Computed properties of Ge2PtS2Te (P3m1)

This crystal was derived from Pb2SnS2Te (P3m1; itself made from PbS by substitution) by replacing Pb by Ge, then replacing Sn by Pt.

Method
The geometry is from PBEsol (our DFT code, 420 eV cutoff) under symmetry constraints. Values from the hybrid HSE06 (our DFT code) and the hybrid HSEsol+SOC (our DFT code) follow a separate relaxation.

Computing times, on virtual CPUs of a shared AMD EPYC server
Method | k-points | One run
PBEsol (our DFT code) | 11×11×4 | 41 s on 1 CPU
r2SCAN (our DFT code) | 11×11×4 | 38 s on 1 CPU
OFR2 (VASP) | 11×11×4 | not given
HSE06 (our DFT code) | 10×10×4 | 86 s on 6 CPUs
HSEsol+SOC (our DFT code) | 10×10×4 | 5.5 min on 16 CPUs
HSE06 (VASP) | 6×6×2 | not given
One run is the wall time to compute the 6-atom cell from scratch, at fixed geometry with those k-points, plus any analysis of its bands, orbitals and charges, which differs between methods.

A machine-learned potential finds that this structure, once disturbed, distorts and gains at least 95 meV per atom. The formation energy's elemental references include the S8 molecule. HSE06 tends to make a metal's bands too wide and its moments too large, so a GGA is often nearer to measurement. HSEsol+SOC tends to make a metal's bands too wide and its moments too large, so a GGA is often nearer to measurement. HSEsol is HSE06's screened hybrid on PBEsol in place of PBE. The density of states is a broadened average over interpolated bands, and can be 20% or more from the value at the Fermi level itself.

Properties
Property | Method and value
Formation energy (eV/atom) | PBEsol gives −0.133, HSE06 gives −0.026
Volume per atom (Å³) | PBEsol gives 19.33, HSE06 gives 19.81, HSEsol+SOC gives 19.18
Bulk modulus (GPa) | PBEsol gives 77
Density of states at E_F (states/eV per atom) | PBEsol gives 0.61, HSE06 gives 0.52, HSEsol+SOC gives 0.50
Shear modulus (GPa) | PBEsol gives 23
Debye temperature from elasticity (K) | PBEsol gives 217

It has no band gap in PBEsol. It has none in HSE06 or HSEsol+SOC either.

Stability
At 0 K, PBEsol finds no imaginary vibration at the zone centre, though local-orbital rev-vdW-DF2 in the program CP2K finds it unstable, with imaginary vibration at the zone centre (down to 52i cm⁻¹).

Structure
Trigonal, P3m1 (No. 156), with a = 3.864 Å, c = 8.969 Å
S 1b (1/3, 2/3, 0.844), 1c (2/3, 1/3, 0.171)
Pt 1b (1/3, 2/3, 0.311)
Te 1a (0, 0, 0.477)
Ge 1a (0, 0, 0.012), 1c (2/3, 1/3, 0.685)